Relaxed structures: NiTiO3

In NiTiO3, one Ti atom in 8 was replaced by Si, Rh or Lu. All runs used one cell of 40 atoms, in which the atoms and the lattice relaxed.

Si substituting for Ti in NiTiO3 (R-3), 1 in 8, spin-polarized, not the ground state, relaxed in r2SCAN:
{"group": "R3", "cell": {"a": 9.986, "c": 13.673}, "sites": [["Ni", "3a", 0, 0, 0.1504], ["Ni", "3a", 0, 0, 0.8505], ["Ni", "9b", 0.002, 0.5012, 0.1501], ["Ni", "9b", 0.169, 0.8308, 0.1847], ["O", "9b", 0.0014, 0.1454, 0.7412], ["O", "9b", 0.0068, 0.6569, 0.7484], ["O", "9b", 0.0076, 0.1841, 0.0804], ["O", "9b", 0.0143, 0.8525, 0.5906], ["O", "9b", 0.0177, 0.3419, 0.5842], ["O", "9b", 0.1572, 0.1516, 0.253], ["O", "9b", 0.1576, 0.6785, 0.5858], ["O", "9b", 0.1724, 0.49, 0.0797], ["Si", "3a", 0, 0, 0.6501], ["Ti", "3a", 0, 0, 0.356], ["Ti", "9b", 0.0036, 0.5035, 0.3553], ["Ti", "9b", 0.1656, 0.3335, 0.9776]]}

Si substituting for Ti in NiTiO3 (R-3), 1 in 8, spin-polarized, not the ground state, relaxed in PBEsol:
{"group": "R3", "cell": {"a": 9.95, "c": 13.511}, "sites": [["Ni", "3a", 0, 0, 0.152], ["Ni", "3a", 0, 0, 0.8502], ["Ni", "9b", 0.0021, 0.5014, 0.1511], ["Ni", "9b", 0.1687, 0.3377, 0.1834], ["O", "9b", 0.0006, 0.1452, 0.7415], ["O", "9b", 0.0052, 0.6562, 0.7493], ["O", "9b", 0.0082, 0.1827, 0.0814], ["O", "9b", 0.0133, 0.8505, 0.5897], ["O", "9b", 0.0166, 0.3405, 0.5834], ["O", "9b", 0.1567, 0.1529, 0.2522], ["O", "9b", 0.1594, 0.6789, 0.5851], ["O", "9b", 0.1707, 0.4896, 0.0804], ["Si", "3a", 0, 0, 0.6505], ["Ti", "3a", 0, 0, 0.3554], ["Ti", "9b", 0.0022, 0.5029, 0.3548], ["Ti", "9b", 0.1657, 0.3337, 0.9782]]}

Si substituting for Ti in NiTiO3 (R-3), 1 in 8, spin-polarized, not the ground state, relaxed in r2SCAN+rVV10:
{"group": "R3", "cell": {"a": 9.966, "c": 13.617}, "sites": [["Ni", "3a", 0, 0, 0.1503], ["Ni", "3a", 0, 0, 0.8507], ["Ni", "9b", 0.002, 0.5012, 0.1499], ["Ni", "9b", 0.1689, 0.8307, 0.1848], ["O", "9b", 0.001, 0.1453, 0.7413], ["O", "9b", 0.0066, 0.6568, 0.7485], ["O", "9b", 0.0078, 0.184, 0.0806], ["O", "9b", 0.0143, 0.8524, 0.5903], ["O", "9b", 0.0176, 0.3417, 0.5841], ["O", "9b", 0.1571, 0.1518, 0.2529], ["O", "9b", 0.158, 0.6787, 0.5857], ["O", "9b", 0.1721, 0.4898, 0.0798], ["Si", "3a", 0, 0, 0.6501], ["Ti", "3a", 0, 0, 0.356], ["Ti", "9b", 0.0036, 0.5033, 0.3553], ["Ti", "9b", 0.1658, 0.3335, 0.9777]]}

Rh substituting for Ti in NiTiO3 (R-3), 1 in 8, spin-polarized, not the ground state, relaxed in r2SCAN:
{"group": "R3", "cell": {"a": 10.026, "c": 13.749}, "sites": [["Ni", "3a", 0, 0, 0.1494], ["Ni", "3a", 0, 0, 0.8531], ["Ni", "9b", 0.0004, 0.5001, 0.8489], ["Ni", "9b", 0.0038, 0.503, 0.1514], ["O", "9b", 0.0018, 0.1574, 0.7499], ["O", "9b", 0.0071, 0.6571, 0.7473], ["O", "9b", 0.0074, 0.1828, 0.0789], ["O", "9b", 0.0144, 0.833, 0.5839], ["O", "9b", 0.016, 0.3381, 0.5853], ["O", "9b", 0.1575, 0.1495, 0.2524], ["O", "9b", 0.1592, 0.6757, 0.5862], ["O", "9b", 0.1733, 0.4902, 0.08], ["Rh", "3a", 0, 0, 0.6536], ["Ti", "3a", 0, 0, 0.3561], ["Ti", "9b", 0.0004, 0.4981, 0.6433], ["Ti", "9b", 0.0042, 0.5043, 0.3549]]}

Rh substituting for Ti in NiTiO3 (R-3), 1 in 8, spin-polarized, not the ground state, relaxed in PBEsol:
{"group": "R3", "cell": {"a": 9.962, "c": 13.617}, "sites": [["Ni", "3a", 0, 0, 0.1502], ["Ni", "3a", 0, 0, 0.8535], ["Ni", "9b", 0.0008, 0.4997, 0.847], ["Ni", "9b", 0.0042, 0.5039, 0.1529], ["O", "9b", 0.0053, 0.6564, 0.7478], ["O", "9b", 0.0069, 0.1813, 0.0794], ["O", "9b", 0.0114, 0.8305, 0.5826], ["O", "9b", 0.0147, 0.3353, 0.5849], ["O", "9b", 0.1568, 0.0009, 0.7522], ["O", "9b", 0.1574, 0.1508, 0.2513], ["O", "9b", 0.1605, 0.6767, 0.5855], ["O", "9b", 0.1714, 0.4901, 0.0806], ["Rh", "3a", 0, 0, 0.6535], ["Ti", "3a", 0, 0, 0.3548], ["Ti", "9b", 0.0011, 0.4986, 0.6441], ["Ti", "9b", 0.0074, 0.5055, 0.3543]]}

Rh substituting for Ti in NiTiO3 (R-3), 1 in 8, spin-polarized, not the ground state, relaxed in r2SCAN+rVV10:
{"group": "R3", "cell": {"a": 10.004, "c": 13.694}, "sites": [["Ni", "3a", 0, 0, 0.1492], ["Ni", "3a", 0, 0, 0.8533], ["Ni", "9b", 0.0006, 0.5001, 0.8489], ["Ni", "9b", 0.0039, 0.5032, 0.1513], ["O", "9b", 0.0014, 0.1573, 0.7503], ["O", "9b", 0.0068, 0.6569, 0.7474], ["O", "9b", 0.0075, 0.1826, 0.0791], ["O", "9b", 0.014, 0.8327, 0.5837], ["O", "9b", 0.0159, 0.3378, 0.5853], ["O", "9b", 0.1574, 0.1497, 0.2522], ["O", "9b", 0.1594, 0.6759, 0.5861], ["O", "9b", 0.173, 0.4901, 0.0801], ["Rh", "3a", 0, 0, 0.6535], ["Ti", "3a", 0, 0, 0.356], ["Ti", "9b", 0.0004, 0.4983, 0.6434], ["Ti", "9b", 0.0046, 0.5044, 0.3549]]}

Lu substituting for Ti in NiTiO3 (R-3), 1 in 8, spin-polarized, not the ground state, relaxed in r2SCAN:
{"group": "R3", "cell": {"a": 10.138, "c": 13.671}, "sites": [["Lu", "3a", 0, 0, 0.6309], ["Ni", "3a", 0, 0, 0.1507], ["Ni", "3a", 0, 0, 0.8464], ["Ni", "9b", 0.0046, 0.5042, 0.8495], ["Ni", "9b", 0.1688, 0.338, 0.4848], ["O", "9b", 0.0083, 0.6572, 0.7473], ["O", "9b", 0.0088, 0.1639, 0.7491], ["O", "9b", 0.0118, 0.1833, 0.0808], ["O", "9b", 0.0154, 0.339, 0.5868], ["O", "9b", 0.0226, 0.8173, 0.5821], ["O", "9b", 0.1575, 0.147, 0.2536], ["O", "9b", 0.1638, 0.6709, 0.5858], ["O", "9b", 0.174, 0.0157, 0.4176], ["Ti", "3a", 0, 0, 0.3574], ["Ti", "9b", 0.0021, 0.5008, 0.6433], ["Ti", "9b", 0.1669, 0.8314, 0.6908]]}

Lu substituting for Ti in NiTiO3 (R-3), 1 in 8, spin-polarized, not the ground state, relaxed in PBEsol:
{"group": "R3", "cell": {"a": 10.095, "c": 13.5}, "sites": [["Lu", "3a", 0, 0, 0.6289], ["Ni", "3a", 0, 0, 0.1517], ["Ni", "3a", 0, 0, 0.8448], ["Ni", "9b", 0.0045, 0.5033, 0.8486], ["Ni", "9b", 0.1694, 0.8303, 0.4858], ["O", "9b", 0.007, 0.6563, 0.7482], ["O", "9b", 0.0075, 0.163, 0.7493], ["O", "9b", 0.0121, 0.182, 0.0819], ["O", "9b", 0.0146, 0.3378, 0.5862], ["O", "9b", 0.0206, 0.8145, 0.5817], ["O", "9b", 0.1569, 0.1483, 0.2529], ["O", "9b", 0.1652, 0.6714, 0.5847], ["O", "9b", 0.1736, 0.4925, 0.0854], ["Ti", "3a", 0, 0, 0.3567], ["Ti", "9b", 0.002, 0.5015, 0.644], ["Ti", "9b", 0.1674, 0.832, 0.6905]]}

Lu substituting for Ti in NiTiO3 (R-3), 1 in 8, spin-polarized, not the ground state, relaxed in r2SCAN+rVV10:
{"group": "R3", "cell": {"a": 10.118, "c": 13.607}, "sites": [["Lu", "3a", 0, 0, 0.63], ["Ni", "3a", 0, 0, 0.1504], ["Ni", "3a", 0, 0, 0.8462], ["Ni", "9b", 0.0048, 0.5039, 0.8498], ["Ni", "9b", 0.169, 0.8309, 0.4846], ["O", "9b", 0.0081, 0.6569, 0.7475], ["O", "9b", 0.0084, 0.1635, 0.749], ["O", "9b", 0.0118, 0.1831, 0.081], ["O", "9b", 0.0154, 0.3387, 0.5867], ["O", "9b", 0.0221, 0.8166, 0.5822], ["O", "9b", 0.1573, 0.1471, 0.2535], ["O", "9b", 0.1642, 0.671, 0.5856], ["O", "9b", 0.174, 0.0154, 0.4179], ["Ti", "3a", 0, 0, 0.3574], ["Ti", "9b", 0.0022, 0.501, 0.6434], ["Ti", "9b", 0.1669, 0.8316, 0.6908]]}
